Relaxed structures: Mg

Films of Mg with (0001) faces were cut to different thicknesses. Each has the bulk's composition, and bare surfaces. The in-plane lattice was held at the bulk's, and all atoms relaxed.

Mg (R-3m), relaxed in PBEsol (VASP):
{"group": "R-3m", "cell": {"a": 3.166, "c": 23.363}, "sites": [["Mg", "3a", 0, 0, 0], ["Mg", "6c", 0, 0, 0.222]]}

The (0001) surface of Mg (R-3m), 5.2 Å film, relaxed in PBEsol (VASP):
2
Lattice="3.1658 0 0 -1.5829 2.7416 0 0 0 15.5868" pbc="T T F"
Mg 1.583 0.914 6.464
Mg 0 0 9.122

The (0001) surface of Mg (R-3m), 13.0 Å film, relaxed in PBEsol (VASP):
5
Lattice="3.1658 0 0 -1.5829 2.7416 0 0 0 23.3746" pbc="T T F"
Mg 1.583 0.914 6.492
Mg 0 0 9.089
Mg 1.583 0.914 11.687
Mg 0 1.828 14.285
Mg 1.583 0.914 16.883

The (0001) surface of Mg (R-3m), 20.8 Å film, relaxed in PBEsol (VASP):
8
Lattice="3.1658 0 0 -1.5829 2.7416 0 0 0 31.1624" pbc="T T F"
Mg 1.583 0.914 6.532
Mg 0 0 9.124
Mg 1.583 0.914 11.705
Mg 0 1.828 14.299
Mg 1.583 0.914 16.863
Mg 0 1.828 19.457
Mg 0 0 22.038
Mg 0 1.828 24.63
